Computed properties of Mg2Sb (Fm-3m)

This crystal was derived from Mg2Sn (Fm-3m) by replacing Sn by Sb.

Method
PBEsol: plane-wave DFT (VASP), gave the structure
PET-OMAD-S: machine-learned potential, relaxed for itself

Computing times, on virtual CPUs of a shared server
Method | k-points | One run
PBEsol (VASP) | 9×9×9 | not given
r2SCAN (GPAW) | 9×9×9 | 2 min on 2 CPUs
PET-OMAD-S | n/a | under 1 s on 1 CPU
One run is the wall time to compute the 3-atom cell from scratch, at fixed geometry with those k-points, plus any analysis of its bands, orbitals and charges, which differs between methods.

A machine-learned potential finds that this structure, once disturbed, distorts and gains at least 14 meV per atom. PBEsol: This metal's shear constants change too much with the k-mesh or smearing to give. The plasma energy is the unscreened one, from the bands' slopes on the Fermi surface, which was sampled on a fine grid of its own, and not on the k-mesh. It is not the plasmon's energy, which is shifted by transitions between bands. Among metals that have been measured, Drude fits to optical data mostly come within 10% of such values for simple and noble metals. They are up to about 40% lower for transition metals and their compounds, and lower still for strongly correlated ones. The product ρλ of resistivity and mean free path follows from the Fermi surface alone, which was sampled on a fine grid of its own, and not on the k-mesh. It assumes one mean free path λ for all electrons, and gives neither ρ nor λ by itself. The smaller it is, the less resistivity a thin film's or wire's surfaces add. As a guide to real films it is rough: among metals that have been measured, fits to resistivity against thickness match it for some, and are larger for most, at times tenfold.

Structure
The crystal is cubic (Fm-3m). Its primitive cell in extended XYZ format, in Å:
3
Lattice="0 3.4263 3.4263 3.4263 0 3.4263 3.4263 3.4263 0" pbc="T T T"
Mg 1.713 1.713 1.713
Mg 5.139 5.139 5.139
Sb 0 0 0

Properties
Property | PBEsol | PET-OMAD-S
Formation energy (eV/atom) | −0.149 | −0.203
Volume per atom (Å³) | 26.82 | 27.13
Drude plasma energy (mean over directions), in eV | 6.43 | n/a
Resistivity times mean free path, ρλ (mean over directions), in 10⁻¹⁶ Ω m² | 9.40 | n/a

It has no band gap in PBEsol.

Stability
At 0 K, r2SCAN in the program GPAW finds it unstable against strain.